Relaxed structures: TiSiC2

In TiSiC2, one C atom in 18 (site 2 of 6) was replaced by N, P or As. All runs used one cell of 36 atoms, in which the atoms and the lattice relaxed.

N substituting for C (site 2 of 6) in TiSiC2 (P3m1), 1 in 18, spin-polarized, relaxed in PBEsol (GPAW):
{"group": "P31m", "cell": {"a": 5.491, "c": 15.94}, "sites": [["C", "1a", 0, 0, 0.8914], ["C", "2b", "1/3", "2/3", 0.3594], ["C", "2b", "1/3", "2/3", 0.8911], ["C", "3c", 0, 0.3339, 0.0467], ["C", "3c", 0, 0.3339, 0.7147], ["C", "3c", 0, 0.6688, 0.2041], ["C", "3c", 0, 0.6713, 0.5362], ["N", "1a", 0, 0, 0.3555], ["Si", "1a", 0, 0, 0.0076], ["Si", "2b", "1/3", "2/3", 0.0073], ["Si", "3c", 0, 0.3339, 0.1654], ["Si", "3c", 0, 0.6645, 0.3226], ["Ti", "1a", 0, 0, 0.4893], ["Ti", "2b", "1/3", "2/3", 0.4931], ["Ti", "3c", 0, 0.3333, 0.8419], ["Ti", "3c", 0, 0.6675, 0.666]]}

P substituting for C (site 2 of 6) in TiSiC2 (P3m1), 1 in 18, spin-polarized, relaxed in PBEsol (GPAW):
{"group": "P31m", "cell": {"a": 5.571, "c": 16.074}, "sites": [["C", "1a", 0, 0, 0.8892], ["C", "2b", "1/3", "2/3", 0.3565], ["C", "2b", "1/3", "2/3", 0.8894], ["C", "3c", 0, 0.3299, 0.7168], ["C", "3c", 0, 0.3325, 0.0428], ["C", "3c", 0, 0.6536, 0.5419], ["C", "3c", 0, 0.6643, 0.1984], ["P", "1a", 0, 0, 0.3675], ["Si", "1a", 0, 0, 0.0044], ["Si", "2b", "1/3", "2/3", 0.0047], ["Si", "3c", 0, 0.3324, 0.1607], ["Si", "3c", 0, 0.6284, 0.3164], ["Ti", "1a", 0, 0, 0.517], ["Ti", "2b", "1/3", "2/3", 0.4935], ["Ti", "3c", 0, 0.3331, 0.8431], ["Ti", "3c", 0, 0.6627, 0.6707]]}
